Relaxed structures: Pt

Superlattices of Pt and Cu were built with (001) interfaces. Each has n planes of Pt and then n of Cu, and n was varied. Each stands free: its atoms and lattice relaxed, so the two kinds of layer share one in-plane lattice. The two pure crystals are given unstrained, in the same structure.

CuPt (P4/mmm), 1 + 1 superlattice, relaxed in PBE (VASP):
{"group": "P4/mmm", "cell": {"a": 2.761, "c": 3.645}, "sites": [["Cu", "1a", 0, 0, 0], ["Pt", "1d", 0.5, 0.5, 0.5]]}

CuPt (P4/mmm), 1 + 1 superlattice, relaxed in PBEsol (Quantum ESPRESSO):
{"group": "P4/mmm", "cell": {"a": 2.729, "c": 3.548}, "sites": [["Cu", "1a", 0, 0, 0], ["Pt", "1d", 0.5, 0.5, 0.5]]}

CuPt (P4/mmm), 1 + 1 superlattice, relaxed in r2SCAN (GPAW):
{"group": "P4/mmm", "cell": {"a": 2.747, "c": 3.599}, "sites": [["Cu", "1a", 0, 0, 0], ["Pt", "1d", 0.5, 0.5, 0.5]]}

CuPt (P4/nmm), 2 + 2 superlattice, relaxed in PBE (VASP):
{"group": "P4/nmm", "origin": 2, "cell": {"a": 2.767, "c": 7.227}, "sites": [["Cu", "2c", 0.25, 0.25, 0.3892], ["Pt", "2c", 0.25, 0.25, 0.8579]]}

CuPt (P4/mmm), 3 + 3 superlattice, relaxed in PBE (VASP):
{"group": "P4/mmm", "cell": {"a": 2.76, "c": 10.9}, "sites": [["Cu", "1d", 0.5, 0.5, 0.5], ["Cu", "2g", 0, 0, 0.3532], ["Pt", "1a", 0, 0, 0], ["Pt", "2h", 0.5, 0.5, 0.1877]]}
